Relaxed structures: AgHF2

In AgHF2, one F atom in 16 was replaced by O, S or Cl. All runs used one cell of 32 atoms, in which the atoms and the lattice relaxed.

O substituting for F in AgHF2 (R-3m), 1 in 16, spin-polarized, relaxed in PBE:
{"group": "R3m", "cell": {"a": 7.55, "c": 28.534}, "sites": [["Ag", "3a", 0, 0, 0.0015], ["Ag", "3a", 0, 0, 0.5002], ["Ag", "9b", 0.0178, 0.5089, 0.9966], ["Ag", "9b", 0.1721, 0.3443, 0.8371], ["F", "3a", 0, 0, 0.2862], ["F", "3a", 0, 0, 0.7203], ["F", "3a", 0, 0, 0.8045], ["F", "9b", 0, 0.5, 0.709], ["F", "9b", 0.0047, 0.5023, 0.2912], ["F", "9b", 0.1669, 0.3338, 0.5442], ["F", "9b", 0.1702, 0.3404, 0.1226], ["H", "3a", 0, 0, 0.2308], ["H", "3a", 0, 0, 0.7559], ["H", "9b", 0.0024, 0.5012, 0.2515], ["H", "9b", 0.1689, 0.3377, 0.0829], ["O", "3a", 0, 0, 0.1953]]}

S substituting for F in AgHF2 (R-3m), 1 in 16, spin-polarized, relaxed in PBE:
{"group": "R3m", "cell": {"a": 7.645, "c": 29.131}, "sites": [["Ag", "3a", 0, 0, 0.4998], ["Ag", "3a", 0, 0, 0.9996], ["Ag", "9b", 0.0009, 0.5005, 0.5026], ["Ag", "9b", 0.1705, 0.3411, 0.3347], ["F", "3a", 0, 0, 0.2939], ["F", "3a", 0, 0, 0.7232], ["F", "3a", 0, 0, 0.8049], ["F", "9b", 0.0039, 0.502, 0.2111], ["F", "9b", 0.0109, 0.5054, 0.2901], ["F", "9b", 0.1681, 0.3362, 0.0366], ["F", "9b", 0.1798, 0.3595, 0.116], ["H", "3a", 0, 0, 0.2578], ["H", "3a", 0, 0, 0.7582], ["H", "9b", 0.0085, 0.5043, 0.251], ["H", "9b", 0.1749, 0.3499, 0.0794], ["S", "3a", 0, 0, 0.1978]]}

Cl substituting for F in AgHF2 (R-3m), 1 in 16, relaxed in PBE:
{"group": "R3m", "cell": {"a": 7.75, "c": 28.821}, "sites": [["Ag", "3a", 0, 0, 0.4998], ["Ag", "3a", 0, 0, 0.9987], ["Ag", "9b", 0.0097, 0.5048, 0.4986], ["Ag", "9b", 0.1726, 0.3452, 0.3357], ["Cl", "3a", 0, 0, 0.1993], ["F", "3a", 0, 0, 0.2962], ["F", "3a", 0, 0, 0.7176], ["F", "3a", 0, 0, 0.7982], ["F", "9b", 0.0088, 0.5044, 0.212], ["F", "9b", 0.0095, 0.5047, 0.2921], ["F", "9b", 0.1688, 0.3377, 0.0378], ["F", "9b", 0.1765, 0.353, 0.1178], ["H", "3a", 0, 0, 0.2618], ["H", "3a", 0, 0, 0.7541], ["H", "9b", 0.0099, 0.505, 0.2508], ["H", "9b", 0.1732, 0.3465, 0.08]]}
